Relaxed structures from a DFT study of Cu on Li's site in LiNbO3 (R3c)

They can include metastable forms and reference structures, such as a clean host or a free molecule. Learned potentials proposed many of the starting structures, and made any amorphous part.

A periodic cell (CuLi37Nb38O114, charge +1, atomic moments summing to 1 μB), relaxed in r2SCAN:
190
Lattice="7.7065 10.3818 4.6279 12.8441 -1.4831 -4.6279 -5.1376 11.8649 -4.6279" pbc="T T T"
Cu 7.716 10.393 -9.172
O 6.185 10.485 -7.769
O 8.571 11.615 -7.783
O 8.42 8.867 -7.603
Li 5.146 8.898 -6.965
Li 7.713 13.335 -6.962
Li 10.297 8.884 -6.927
Nb 10.291 5.921 -6.228
Nb 2.569 10.369 -6.231
Nb 7.721 10.364 -6.21
Nb 10.272 14.84 -6.232
O 12.166 3.042 -5.369
O 9.285 4.564 -5.355
O 6.816 5.748 -5.362
O 11.962 5.757 -5.356
O 4.457 7.472 -5.367
O 9.604 7.463 -5.357
O 1.578 9.016 -5.36
O 6.714 9.011 -5.367
O 11.855 9.017 -5.364
O -0.897 10.205 -5.36
O 4.257 10.202 -5.376
O 9.397 10.217 -5.361
O 1.894 11.92 -5.364
O 7.025 11.916 -5.385
O 12.167 11.922 -5.367
O 4.145 13.47 -5.365
O 9.282 13.455 -5.383
O 6.817 14.649 -5.368
O 11.951 14.649 -5.362
O 9.595 16.373 -5.361
O 11.87 17.922 -5.36
Li 10.284 2.974 -4.625
Li 2.573 7.414 -4.62
Li 7.713 7.407 -4.621
Li 12.854 7.416 -4.618
Li 0.015 11.855 -4.627
Li 5.14 11.864 -4.626
Li 10.287 11.869 -4.618
Li 7.71 16.313 -4.622
Li 12.848 16.31 -4.624
Nb 10.236 0.041 -3.951
Nb -2.492 13.362 -3.963
Nb 7.713 4.448 -3.926
Nb 12.851 4.449 -3.921
Nb 0.002 8.89 -3.919
Nb 5.134 8.895 -3.923
Nb 10.287 8.89 -3.918
Nb 2.574 13.344 -3.922
Nb 7.712 13.349 -3.927
Nb 12.846 13.348 -3.926
Nb 15.433 17.738 -3.907
Nb 10.28 17.798 -3.921
O 5.821 1.535 -3.051
O 3.561 3.087 -3.055
O 8.703 3.082 -3.051
O 13.847 3.078 -3.054
O 6.133 7.536 -3.053
O 3.46 8.72 -3.052
O 8.604 8.715 -3.055
O 0.683 10.436 -3.051
O 5.823 10.438 -3.056
O -1.576 11.977 -3.054
O 3.562 11.982 -3.05
O 8.703 11.983 -3.057
O 0.891 13.164 -3.055
O 6.035 13.164 -3.06
O 11.171 13.166 -3.054
O 16.308 13.162 -3.051
O 3.251 14.89 -3.051
O 8.397 14.886 -3.057
O 13.532 14.884 -3.05
O 0.995 16.434 -3.051
O 6.134 16.433 -3.055
O 11.273 16.434 -3.052
O 3.465 17.616 -3.055
O 8.605 17.62 -3.051
O 13.738 17.608 -3.06
O 10.967 19.343 -3.052
O 8.603 -0.177 -3.046
O 10.968 1.534 -3.048
O 6.029 4.261 -3.044
O 11.173 4.264 -3.048
O 3.259 5.99 -3.049
O 8.392 5.983 -3.049
O 13.538 5.985 -3.045
O 0.996 7.535 -3.045
O 11.276 7.531 -3.046
O -1.677 8.706 -3.049
O 13.745 8.715 -3.048
O 10.966 10.435 -3.05
O 16.104 10.437 -3.047
O 13.839 11.979 -3.049
O -1.878 14.877 -3.045
O 16.411 16.385 -3.045
Li 7.703 1.484 -2.302
Li 0.007 5.94 -2.308
Li 5.142 5.933 -2.307
Li 10.28 5.93 -2.31
Li 15.423 5.931 -2.308
Li 2.571 10.379 -2.306
Li 7.71 10.379 -2.314
Li 12.846 10.375 -2.307
Li 0.013 14.83 -2.3
Li 5.142 14.827 -2.315
Li 10.28 14.829 -2.312
Li 15.411 14.808 -2.296
Li 7.714 19.276 -2.309
Nb 0.013 3.005 -1.643
Nb 5.145 2.978 -1.63
Nb 10.279 2.967 -1.61
Nb 2.575 7.415 -1.608
Nb 7.707 7.417 -1.612
Nb 12.852 7.41 -1.61
Nb 17.974 7.424 -1.621
Nb 0.009 11.861 -1.608
Nb 5.143 11.863 -1.612
Nb 10.277 11.862 -1.613
Nb 15.397 11.863 -1.624
Nb 2.572 16.313 -1.618
Nb 7.711 16.313 -1.615
Nb 12.848 16.314 -1.612
Nb 5.149 20.722 -1.635
O 4.129 1.577 -0.76
O 19.52 10.556 -0.79
O 1.884 17.873 -0.752
O 1.81 0.021 -0.741
O 1.673 2.781 -0.741
O 6.803 2.782 -0.735
O 4.455 4.496 -0.731
O 9.59 4.505 -0.737
O 11.856 6.049 -0.737
O 1.582 6.053 -0.733
O 6.712 6.052 -0.736
O 4.25 7.236 -0.729
O 9.385 7.233 -0.738
O 14.531 7.232 -0.735
O 1.893 8.955 -0.732
O 7.025 8.956 -0.742
O 12.167 8.95 -0.732
O 17.295 8.959 -0.744
O 4.149 10.502 -0.735
O 9.285 10.499 -0.742
O 14.423 10.499 -0.735
O 1.681 11.688 -0.732
O 6.819 11.683 -0.743
O 11.952 11.68 -0.734
O 17.085 11.691 -0.73
O 4.458 13.407 -0.745
O 9.597 13.405 -0.741
O 14.729 13.401 -0.736
O 11.855 14.95 -0.738
O 1.58 14.956 -0.735
O 6.715 14.955 -0.745
O 4.247 16.14 -0.74
O 9.388 16.139 -0.741
O 7.029 17.857 -0.739
O 4.143 19.387 -0.734
O 1.717 20.667 -0.717
Li 7.703 4.447 0.003
Li 2.568 4.451 0.004
Li 5.145 8.9 0.003
Li 10.277 8.896 -0.005
Li 15.41 8.893 0.006
Li 7.709 13.35 -0.012
Li 12.844 13.343 0.001
Li 2.576 13.35 0.003
Li 5.153 17.786 0.008
Nb 5.145 5.939 0.706
Nb 10.275 5.92 0.69
Nb 2.574 10.384 0.701
Nb 7.713 10.382 0.697
Nb 12.842 10.375 0.702
Nb 5.137 14.835 0.695
Nb 10.285 14.838 0.69
O 3.467 5.746 1.58
O 5.832 7.473 1.593
O 10.962 7.467 1.579
O 3.573 9.021 1.584
O 8.702 9.01 1.567
O 13.842 9.018 1.581
O 6.036 10.202 1.573
O 11.166 10.197 1.585
O 8.394 11.927 1.567
O 6.138 13.476 1.555
O 8.6 14.667 1.561
O 5.83 16.368 1.581
Li 7.725 7.417 2.301
Li 5.157 11.873 2.297
Li 10.264 11.867 2.273

A periodic cell (CuLi37Nb38O114, charge +3, atomic moments summing to 0.9 μB), relaxed in r2SCAN:
190
Lattice="7.7065 10.3818 4.6279 12.8441 -1.4831 -4.6279 -5.1376 11.8649 -4.6279" pbc="T T T"
Cu 7.699 10.372 -9.061
O 8.529 11.582 -7.859
O 8.334 9.056 -7.847
O 6.154 10.497 -7.746
Li 5.122 8.883 -6.974
Li 10.288 8.899 -6.97
Li 7.698 13.356 -6.978
Nb 10.3 5.939 -6.239
Nb 2.567 10.348 -6.234
Nb 7.689 10.375 -6.178
Nb 10.257 14.83 -6.234
O 12.165 2.974 -5.358
O 9.275 4.579 -5.374
O 6.811 5.736 -5.375
O 11.954 5.741 -5.357
O 4.456 7.468 -5.374
O 9.584 7.491 -5.404
O 1.579 9.008 -5.351
O 6.73 8.985 -5.385
O 11.855 9.009 -5.376
O -0.901 10.202 -5.365
O 4.267 10.192 -5.395
O 9.393 10.212 -5.414
O 1.906 11.916 -5.366
O 7.003 11.924 -5.393
O 12.181 11.912 -5.37
O 9.266 13.438 -5.4
O 4.142 13.474 -5.369
O 6.819 14.649 -5.374
O 11.944 14.623 -5.373
O 9.601 16.367 -5.353
O 11.889 17.931 -5.357
Li 10.282 2.994 -4.648
Li 2.569 7.4 -4.62
Li 7.711 7.394 -4.626
Li 12.851 7.407 -4.623
Li 0.051 11.822 -4.647
Li 5.123 11.864 -4.63
Li 10.286 11.862 -4.634
Li 7.708 16.311 -4.621
Li 12.8 16.282 -4.647
Nb 10.191 0.09 -3.98
Nb -2.411 13.339 -4.032
Nb 15.351 17.659 -4.027
Nb 7.737 4.448 -3.944
Nb 12.852 4.438 -3.918
Nb -0.001 8.884 -3.917
Nb 5.121 8.886 -3.923
Nb 10.285 8.88 -3.931
Nb 2.565 13.315 -3.94
Nb 7.715 13.358 -3.924
Nb 12.835 13.352 -3.934
Nb 10.272 17.796 -3.918
O 5.82 1.532 -3.056
O 10.971 1.538 -3.064
O 3.558 3.078 -3.055
O 8.704 3.075 -3.067
O 13.848 3.067 -3.058
O 6.028 4.263 -3.05
O 11.166 4.257 -3.064
O 8.392 5.981 -3.061
O 6.132 7.532 -3.063
O 11.273 7.527 -3.056
O -1.692 8.712 -3.061
O 3.455 8.708 -3.05
O 8.601 8.711 -3.072
O 13.743 8.708 -3.055
O 0.686 10.436 -3.06
O 5.82 10.432 -3.069
O 10.955 10.433 -3.074
O 16.103 10.425 -3.06
O -1.574 11.962 -3.062
O 3.563 11.982 -3.059
O 8.704 11.98 -3.072
O 0.89 13.164 -3.065
O 6.037 13.161 -3.064
O 11.175 13.166 -3.057
O 16.315 13.16 -3.054
O 8.398 14.89 -3.052
O 13.534 14.89 -3.069
O 0.992 16.435 -3.053
O 11.279 16.432 -3.061
O 3.47 17.614 -3.06
O 13.734 17.627 -3.064
O 10.962 19.352 -3.062
O 8.614 -0.164 -3.036
O 3.249 5.98 -3.048
O 13.532 5.972 -3.046
O 0.985 7.529 -3.04
O 13.854 11.978 -3.046
O -1.915 14.836 -3.039
O 3.253 14.89 -3.045
O 6.139 16.429 -3.05
O 16.383 16.467 -3.045
O 8.61 17.619 -3.039
Li 7.696 1.489 -2.293
Li 0 5.928 -2.319
Li 5.142 5.949 -2.314
Li 10.28 5.929 -2.319
Li 15.408 5.916 -2.317
Li 2.577 10.369 -2.32
Li 7.71 10.375 -2.327
Li 12.83 10.368 -2.319
Li 0.007 14.829 -2.296
Li 5.159 14.811 -2.315
Li 10.276 14.825 -2.318
Li 15.414 14.812 -2.301
Li 7.716 19.271 -2.316
Nb 0.057 2.988 -1.658
Nb 5.177 3.02 -1.663
Nb 17.92 7.437 -1.664
Nb 2.607 16.253 -1.663
Nb 5.158 20.709 -1.654
Nb 10.282 2.967 -1.611
Nb 2.567 7.399 -1.604
Nb 7.708 7.416 -1.62
Nb 12.853 7.407 -1.609
Nb 0.007 11.85 -1.613
Nb 5.153 11.855 -1.619
Nb 10.273 11.85 -1.621
Nb 15.377 11.853 -1.65
Nb 7.705 16.309 -1.604
Nb 12.842 16.308 -1.615
O 4.141 1.559 -0.771
O 1.694 2.78 -0.755
O 7.024 8.954 -0.753
O 9.283 10.491 -0.753
O 6.824 11.68 -0.752
O 17.152 11.664 -0.781
O 1.862 17.901 -0.785
O 4.14 19.394 -0.756
O 1.805 0.029 -0.749
O 6.805 2.782 -0.741
O 4.451 4.484 -0.724
O 9.591 4.504 -0.737
O 1.561 6.038 -0.743
O 11.857 6.044 -0.738
O 6.702 6.057 -0.741
O 4.241 7.228 -0.72
O 9.383 7.225 -0.745
O 14.536 7.217 -0.746
O 1.889 8.945 -0.733
O 12.174 8.945 -0.733
O 17.296 8.96 -0.747
O 19.686 10.345 -0.698
O 4.146 10.5 -0.745
O 14.447 10.495 -0.729
O 1.688 11.682 -0.736
O 11.956 11.662 -0.749
O 4.473 13.408 -0.742
O 9.601 13.396 -0.742
O 14.748 13.383 -0.739
O 6.718 14.947 -0.72
O 11.854 14.941 -0.734
O 1.587 14.966 -0.737
O 4.236 16.146 -0.723
O 9.383 16.126 -0.732
O 7.031 17.858 -0.738
O 1.733 20.767 -0.708
Li 2.562 4.465 0.009
Li 7.701 4.459 -0.016
Li 5.149 8.906 -0.032
Li 10.272 8.891 -0.028
Li 15.396 8.86 0.006
Li 2.589 13.35 -0.013
Li 7.719 13.325 -0.027
Li 12.846 13.322 -0.022
Li 5.167 17.791 0
Nb 5.147 5.941 0.713
Nb 10.282 5.911 0.683
Nb 2.554 10.391 0.675
Nb 7.711 10.368 0.688
Nb 12.841 10.374 0.705
Nb 5.151 14.806 0.712
Nb 10.298 14.826 0.68
O 3.467 5.727 1.583
O 5.846 7.473 1.612
O 10.964 7.467 1.575
O 3.574 9.018 1.588
O 8.706 9.004 1.551
O 13.851 9.02 1.583
O 6.026 10.202 1.55
O 11.167 10.199 1.586
O 8.399 11.914 1.554
O 6.127 13.439 1.612
O 8.6 14.629 1.588
O 5.807 16.37 1.582
Li 7.749 7.403 2.21
Li 5.123 11.834 2.228
Li 10.273 11.858 2.222

A periodic cell (CuLi37Nb38O114, charge -1, atomic moments summing to 0.9 μB), relaxed in r2SCAN:
190
Lattice="7.7065 10.3818 4.6279 12.8441 -1.4831 -4.6279 -5.1376 11.8649 -4.6279" pbc="T T T"
O 8.429 8.922 -7.625
O 6.1 10.496 -7.625
O 8.624 11.72 -7.632
Li 5.147 8.877 -6.929
Li 10.302 8.89 -6.921
Li 7.709 13.363 -6.931
Nb 7.719 10.378 -6.263
Nb 10.267 5.924 -6.249
Nb 2.578 10.375 -6.241
Nb 10.285 14.826 -6.243
O 12.17 3.028 -5.363
O 11.955 5.746 -5.362
O 4.455 7.473 -5.365
O 9.598 7.459 -5.355
O 1.586 9.011 -5.368
O 6.722 9.017 -5.36
O 11.85 9.016 -5.373
O -0.871 10.194 -5.365
O 4.248 10.202 -5.355
O 1.89 11.916 -5.365
O 7.034 11.912 -5.355
O 12.159 11.921 -5.368
O 4.155 13.453 -5.358
O 9.296 13.471 -5.358
O 6.816 14.642 -5.357
O 11.963 14.658 -5.363
O 9.591 16.364 -5.364
O 9.291 4.555 -5.349
O 6.808 5.742 -5.34
O 9.386 10.201 -5.348
O 11.842 17.9 -5.345
Li 10.286 2.954 -4.621
Li 2.579 7.421 -4.618
Li 7.711 7.414 -4.629
Li 12.84 7.411 -4.627
Li 0.009 11.865 -4.622
Li 5.151 11.854 -4.628
Li 10.278 11.861 -4.624
Li 7.716 16.306 -4.625
Li 12.863 16.323 -4.613
Nb 10.286 -0.02 -3.915
Nb 7.717 4.447 -3.933
Nb 12.849 4.455 -3.93
Nb 0.004 8.896 -3.931
Nb 5.153 8.893 -3.929
Nb 10.277 8.9 -3.93
Nb -2.57 13.345 -3.923
Nb 2.585 13.342 -3.934
Nb 7.709 13.344 -3.931
Nb 12.853 13.344 -3.931
Nb 10.295 17.792 -3.935
Nb 15.445 17.81 -3.926
O 8.601 -0.178 -3.05
O 13.847 3.088 -3.053
O 1.002 7.531 -3.054
O 11.269 7.532 -3.052
O 3.467 8.713 -3.057
O 8.602 8.716 -3.05
O -1.571 11.977 -3.053
O 13.842 11.979 -3.054
O 11.169 13.167 -3.058
O 16.311 13.164 -3.05
O -1.865 14.888 -3.054
O 3.268 14.877 -3.054
O 8.4 14.887 -3.055
O 1.001 16.424 -3.053
O 6.131 16.428 -3.051
O 8.601 17.609 -3.052
O 5.835 1.534 -3.043
O 10.967 1.537 -3.05
O 3.562 3.073 -3.042
O 8.699 3.078 -3.03
O 6.039 4.258 -3.041
O 11.177 4.267 -3.042
O 3.266 5.977 -3.044
O 8.401 5.985 -3.045
O 13.538 5.989 -3.05
O 6.132 7.526 -3.046
O -1.668 8.713 -3.049
O 13.733 8.716 -3.048
O 0.693 10.43 -3.047
O 5.832 10.431 -3.049
O 10.974 10.433 -3.045
O 16.109 10.428 -3.037
O 3.565 11.967 -3.042
O 8.706 11.983 -3.047
O 0.902 13.155 -3.045
O 6.04 13.167 -3.038
O 13.533 14.875 -3.039
O 11.267 16.422 -3.032
O 16.415 16.411 -3.041
O 3.469 17.617 -3.048
O 13.761 17.599 -3.027
O 10.969 19.335 -3.045
Li 7.717 1.477 -2.304
Li 0.009 5.949 -2.313
Li 5.15 5.92 -2.31
Li 10.287 5.933 -2.323
Li 15.404 5.918 -2.3
Li 2.578 10.369 -2.319
Li 7.715 10.379 -2.315
Li 12.855 10.379 -2.313
Li 0.016 14.821 -2.316
Li 5.148 14.825 -2.308
Li 10.284 14.823 -2.317
Li 15.417 14.822 -2.309
Li 7.735 19.258 -2.316
Nb 17.931 7.417 -1.654
Nb 5.171 20.719 -1.654
Nb 0.031 3.003 -1.645
Nb 5.151 2.963 -1.612
Nb 10.277 2.958 -1.623
Nb 2.579 7.411 -1.617
Nb 7.716 7.406 -1.612
Nb 12.851 7.42 -1.615
Nb 0.002 11.868 -1.623
Nb 5.13 11.862 -1.62
Nb 10.289 11.865 -1.62
Nb 15.425 11.859 -1.611
Nb 2.575 16.308 -1.613
Nb 7.726 16.315 -1.618
Nb 12.85 16.322 -1.623
O 1.947 0.061 -0.768
O 19.524 10.538 -0.771
O 4.165 1.605 -0.729
O 1.686 2.784 -0.737
O 6.824 2.783 -0.724
O 4.459 4.509 -0.738
O 9.598 4.502 -0.734
O 1.586 6.049 -0.738
O 6.726 6.043 -0.734
O 11.858 6.049 -0.741
O 4.257 7.238 -0.74
O 9.392 7.24 -0.735
O 14.522 7.242 -0.73
O 1.888 8.947 -0.735
O 7.031 8.949 -0.738
O 12.16 8.956 -0.737
O 17.304 8.958 -0.726
O 4.151 10.488 -0.727
O 9.296 10.495 -0.743
O 14.426 10.495 -0.742
O 1.676 11.684 -0.727
O 6.808 11.67 -0.723
O 11.966 11.694 -0.739
O 17.086 11.691 -0.72
O 4.45 13.399 -0.735
O 9.595 13.399 -0.733
O 14.733 13.399 -0.731
O 1.58 14.935 -0.74
O 6.721 14.948 -0.746
O 11.855 14.94 -0.729
O 4.258 16.128 -0.74
O 9.392 16.139 -0.731
O 1.893 17.819 -0.717
O 7.028 17.851 -0.74
O 4.162 19.384 -0.734
O 1.656 20.486 -0.745
Li 2.58 4.446 0.01
Li 7.712 4.438 0.006
Li 5.148 8.894 -0.008
Li 10.284 8.903 -0.023
Li 15.417 8.895 0.012
Li 2.571 13.348 0.005
Li 7.705 13.345 -0.017
Li 12.86 13.349 0.007
Li 5.149 17.782 0.005
Nb 5.143 5.922 0.699
Nb 10.281 5.913 0.689
Nb 2.569 10.388 0.685
Nb 7.721 10.384 0.68
Nb 12.858 10.38 0.697
Nb 5.143 14.831 0.693
Nb 10.304 14.823 0.688
O 3.466 5.759 1.578
O 5.825 7.464 1.568
O 10.984 7.461 1.571
O 3.553 9.001 1.588
O 8.711 9.005 1.571
O 13.843 9.012 1.577
O 6.054 10.19 1.595
O 11.178 10.201 1.557
O 8.407 11.926 1.565
O 6.137 13.468 1.566
O 8.602 14.659 1.571
O 5.834 16.366 1.575
Li 7.701 7.409 2.319
Li 5.157 11.873 2.318
Li 10.293 11.851 2.317
Cu 7.701 10.355 4.002

A periodic cell (CuLi15Nb16O48, charge +4), relaxed in HSE06:
80
Lattice="-5.1376 -8.8986 0 -10.2753 0 0 -5.1376 -2.9662 -9.2559" pbc="T T T"
Cu -5.136 -2.964 -8.989
Nb -17.812 -10.379 -8.634
Nb -12.918 -10.233 -8.63
Nb -15.5 -6.071 -8.628
Nb -10.272 -5.93 -8.527
O -9.437 -10.692 -7.804
O -14.812 -4.275 -7.801
O -6.572 -2.827 -7.798
O -12.218 -8.838 -7.662
O -9.263 -7.237 -7.662
O -11.913 -6.164 -7.667
O -6.792 -6.161 -7.669
O -9.65 -4.405 -7.662
O -11.815 -2.794 -7.67
O -14.402 -10.619 -7.646
O -17.399 -8.912 -7.641
O -14.434 -7.167 -7.639
Li -10.305 -8.85 -7.003
Li -7.737 -4.498 -7.012
Li -12.778 -4.448 -7.011
Li -15.41 -8.898 -6.838
Nb -12.839 -7.369 -6.194
Nb -7.747 -7.43 -6.194
Nb -10.242 -2.988 -6.197
Nb -5.134 -2.966 -6.104
O -16.008 -10.349 -5.369
O -13.862 -8.689 -5.369
O -8.759 -8.744 -5.351
O -16.374 -7.659 -5.361
O -13.471 -5.84 -5.35
O -10.952 -10.346 -5.327
O -11.219 -7.621 -5.301
O -8.338 -5.898 -5.309
O -11.272 -4.275 -5.314
O -6.101 -4.315 -5.315
O -8.601 -3.212 -5.347
O -13.757 -3.126 -5.319
Li -12.918 -10.369 -4.676
Li -17.932 -10.315 -4.677
Li -15.379 -6.001 -4.673
Li -10.273 -5.929 -4.737
Nb -15.408 -8.896 -3.92
Nb -10.326 -8.883 -3.903
Nb -7.686 -4.497 -3.907
Nb -12.802 -4.404 -3.906
O -6.784 -9.134 -3.073
O -14.786 -7.358 -3.068
O -9.255 -1.314 -3.068
O -11.924 -9.093 -2.984
O -9.653 -7.368 -3.004
O -6.719 -5.777 -2.975
O -11.828 -5.746 -3.006
O -9.338 -4.682 -3.006
O -4.181 -4.672 -3.002
O -12.183 -2.927 -2.981
O -7.086 -2.939 -3.003
O -4.144 -1.287 -2.996
Li -7.689 -7.465 -2.447
Li -12.887 -7.399 -2.45
Li -10.238 -2.931 -2.447
Li -5.135 -2.963 -2.302
Nb -10.272 -5.926 -1.718
Nb -5.045 -5.894 -1.648
Nb -7.725 -1.576 -1.646
Nb -2.642 -1.418 -1.645
O -8.34 -8.813 -0.755
O -8.747 -2.813 -0.751
O -11.278 -7.271 -0.738
O -13.742 -6.165 -0.745
O -8.615 -6.125 -0.728
O -5.737 -4.452 -0.711
O -10.934 -4.391 -0.733
O -3.555 -2.741 -0.714
O -6.13 -1.707 -0.705
O -13.717 -8.901 -0.64
O -5.984 -7.429 -0.641
O -11.13 -1.465 -0.633
Li -7.646 -4.369 -0.014
Li -2.662 -4.433 -0.012
Li -5.102 -0.084 -0.013

A periodic cell (CuLi15Nb16O48, charge +3, net moment 1 μB), relaxed in HSE06:
80
Lattice="-5.1376 -8.8986 0 -10.2753 0 0 -5.1376 -2.9662 -9.2559" pbc="T T T"
Cu -5.156 -2.971 -9.007
Nb -17.829 -10.39 -8.638
Nb -12.916 -10.283 -8.577
Nb -15.479 -6.045 -8.624
Nb -10.276 -5.925 -8.535
O -9.446 -10.704 -7.825
O -14.828 -4.276 -7.805
O -14.453 -10.59 -7.65
O -17.399 -8.91 -7.653
O -12.226 -8.84 -7.668
O -9.267 -7.236 -7.669
O -11.915 -6.154 -7.67
O -6.783 -6.157 -7.68
O -9.651 -4.401 -7.663
O -11.831 -2.799 -7.667
O -6.681 -2.807 -7.692
O -14.437 -7.175 -7.648
Li -10.293 -8.872 -7.021
Li -7.733 -4.478 -7
Li -12.815 -4.442 -7.006
Li -15.422 -8.893 -6.853
Nb -12.836 -7.378 -6.201
Nb -7.738 -7.419 -6.207
Nb -10.257 -2.988 -6.198
Nb -5.148 -2.966 -6.118
O -16.022 -10.349 -5.361
O -13.857 -8.695 -5.368
O -8.745 -8.741 -5.361
O -16.369 -7.652 -5.365
O -13.474 -5.853 -5.351
O -10.938 -10.34 -5.336
O -11.216 -7.612 -5.311
O -8.34 -5.9 -5.32
O -11.273 -4.277 -5.314
O -6.105 -4.319 -5.318
O -8.62 -3.204 -5.343
O -13.768 -3.139 -5.333
Li -12.898 -10.371 -4.662
Li -17.944 -10.331 -4.675
Li -15.382 -5.994 -4.661
Li -10.27 -5.923 -4.709
Nb -15.408 -8.899 -3.92
Nb -10.3 -8.883 -3.915
Nb -7.675 -4.476 -3.904
Nb -12.818 -4.42 -3.899
O -6.782 -9.123 -3.066
O -14.781 -7.365 -3.062
O -9.255 -1.313 -3.063
O -11.905 -9.108 -3.019
O -9.646 -7.366 -3.009
O -6.717 -5.78 -2.979
O -11.834 -5.748 -3.006
O -9.337 -4.678 -3.01
O -4.187 -4.676 -3.002
O -12.19 -2.925 -2.988
O -7.074 -2.945 -3.02
O -4.134 -1.288 -3.003
Li -7.693 -7.456 -2.409
Li -12.87 -7.419 -2.423
Li -10.233 -2.936 -2.431
Li -5.135 -2.966 -2.309
Nb -10.246 -5.92 -1.689
Nb -5.069 -5.918 -1.632
Nb -7.717 -1.526 -1.625
Nb -2.627 -1.425 -1.639
O -13.574 -8.886 -0.706
O -8.347 -8.821 -0.743
O -11.263 -7.253 -0.728
O -13.75 -6.157 -0.742
O -8.617 -6.136 -0.727
O -5.742 -4.457 -0.711
O -10.923 -4.382 -0.738
O -8.733 -2.802 -0.746
O -3.547 -2.749 -0.718
O -6.096 -1.718 -0.722
O -5.994 -7.423 -0.641
O -11.142 -1.468 -0.649
Li -7.655 -4.389 -0.023
Li -2.643 -4.437 -0.018
Li -5.111 -0.073 -0.018

A periodic cell (CuLi15Nb16O48, charge +2, net moment 2 μB), relaxed in HSE06:
80
Lattice="-5.1376 -8.8986 0 -10.2753 0 0 -5.1376 -2.9662 -9.2559" pbc="T T T"
Cu -5.135 -2.964 -9.055
Nb -17.884 -10.367 -8.584
Nb -12.895 -10.306 -8.583
Nb -15.447 -6.012 -8.582
Nb -10.274 -5.928 -8.537
O -9.387 -10.649 -7.758
O -14.798 -4.342 -7.754
O -6.637 -2.807 -7.751
O -14.448 -10.596 -7.657
O -17.36 -8.884 -7.651
O -12.215 -8.851 -7.672
O -14.428 -7.215 -7.651
O -9.266 -7.237 -7.668
O -11.912 -6.156 -7.671
O -6.777 -6.155 -7.675
O -9.646 -4.403 -7.669
O -11.832 -2.79 -7.67
Li -10.276 -8.893 -7.005
Li -7.71 -4.453 -7.002
Li -12.832 -4.448 -6.997
Li -15.408 -8.901 -6.876
Nb -12.832 -7.392 -6.209
Nb -7.729 -7.413 -6.208
Nb -10.265 -2.983 -6.208
Nb -5.136 -2.963 -6.154
O -16.029 -10.346 -5.364
O -13.851 -8.707 -5.363
O -8.73 -8.732 -5.356
O -16.361 -7.637 -5.356
O -13.473 -5.868 -5.355
O -10.93 -10.342 -5.345
O -11.212 -7.619 -5.323
O -8.343 -5.893 -5.331
O -11.272 -4.28 -5.33
O -6.122 -4.296 -5.338
O -13.767 -3.152 -5.337
O -8.625 -3.192 -5.35
Li -12.878 -10.372 -4.655
Li -17.955 -10.348 -4.66
Li -15.39 -5.966 -4.657
Li -10.272 -5.928 -4.68
Nb -15.411 -8.895 -3.918
Nb -10.29 -8.891 -3.907
Nb -7.697 -4.465 -3.908
Nb -12.828 -4.431 -3.907
O -6.779 -9.119 -3.06
O -14.778 -7.366 -3.056
O -9.267 -1.312 -3.055
O -11.912 -9.108 -3.015
O -9.648 -7.372 -3.015
O -11.837 -5.752 -3.013
O -6.714 -5.763 -3.005
O -9.341 -4.674 -3.019
O -4.193 -4.67 -3.024
O -12.2 -2.928 -3.01
O -7.081 -2.931 -3.022
O -4.138 -1.297 -3.019
Li -12.869 -7.42 -2.379
Li -7.693 -7.443 -2.38
Li -10.258 -2.946 -2.394
Li -5.137 -2.963 -2.32
Nb -10.273 -5.926 -1.653
Nb -5.096 -5.918 -1.621
Nb -7.721 -1.523 -1.622
Nb -2.596 -1.449 -1.623
O -13.614 -8.889 -0.699
O -8.346 -8.837 -0.743
O -11.288 -7.252 -0.732
O -6.041 -7.344 -0.696
O -13.761 -6.144 -0.732
O -8.628 -6.145 -0.725
O -10.912 -4.393 -0.731
O -5.753 -4.431 -0.722
O -8.721 -2.808 -0.74
O -3.562 -2.764 -0.723
O -6.103 -1.699 -0.717
O -11.172 -1.559 -0.691
Li -7.666 -4.417 -0.019
Li -2.617 -4.431 -0.023
Li -5.122 -0.045 -0.026
